Computed properties of ZnCuP2O7 (P1)

This crystal was built from Fe2P2O7 (P-1) by replacing 50% of the Fe by Zn in an ordered pattern, then replacing Fe by Cu.

Method
The geometry is from PBEsol (our DFT code, 420 eV cutoff). Single-point runs followed with the hybrid HSE06 (VASP).

Computing times, on virtual CPUs of a shared AMD EPYC server
Method | k-points | One run
PBEsol (our DFT code) | 5×5×4 | 98 s on 1 CPU
r2SCAN (our DFT code) | 5×5×4 | 86 s on 1 CPU
HSE06 (VASP) | 3×3×3 | not given
HISS (our DFT code) | 4×4×3 | 1.9 min on 2 CPUs
One run is the wall time to compute the 11-atom cell from scratch, at fixed geometry with those k-points, plus any analysis of its bands, orbitals and charges, which differs between methods. Semilocal runs correct the energies, forces and stresses of HISS (our DFT code) for a coarse k-mesh, and a single run's time leaves them out.

The formation energy's elemental references include orthorhombic P. Bulk ZnCuP2O7 was computed with parallel spins. At its relaxed geometry under PBEsol, the lower of two antiparallel starts ends within 15 meV per magnetic atom, so the true order is left open.

Structure
The crystal is triclinic (P1). Its primitive cell in POSCAR format:
ZnCuP2O7
1.0
4.5933 -0.0809 -0.2104
-0.9342 5.071 0.1185
-0.9972 -1.2893 5.2677
O P Zn Cu
7 2 1 1
Direct
0.0106 0.9975 0.0015
0.2213 0.3849 0.3773
0.7796 0.6147 0.6169
0.2788 0.9554 0.6494
0.7318 0.0375 0.3464
0.2737 0.6186 0.9333
0.7319 0.3733 0.0614
0.0913 0.7945 0.7913
0.9111 0.2021 0.2004
0.4641 0.346 0.7208
0.5059 0.6754 0.3015

Properties
Band gap (eV): PBEsol gives 0.33, HSE06 gives 3.61
Formation energy (eV/atom): PBEsol gives −1.822
Spin moment per atom (μB): PBEsol gives 0.09, HSE06 gives 0.09
Volume per atom (Å³): PBEsol gives 11.06

In PBEsol the valence edge is mainly O p and Cu d; the conduction edge is mainly Cu d and O p. The hybrid HISS in our DFT code disagrees on the band gap, giving 4.85 eV. TASK in the program GPAW has no result, as it didn't converge within the allowed steps. PBEsol+DMFT in the program w2dynamics has no result, as its Monte Carlo chains kept copper's hole in too low an orbital.

Experiment
A sample of this composition has been made, with a cell that fits C2/m (Baitahe et al., 2015).

Stability
At 0 K, PBEsol finds no imaginary vibration at the zone centre, though the machine-learned potential SevenNet-l3i5 finds it unstable, with imaginary vibration in a supercell of 44 atoms (down to 33i cm⁻¹).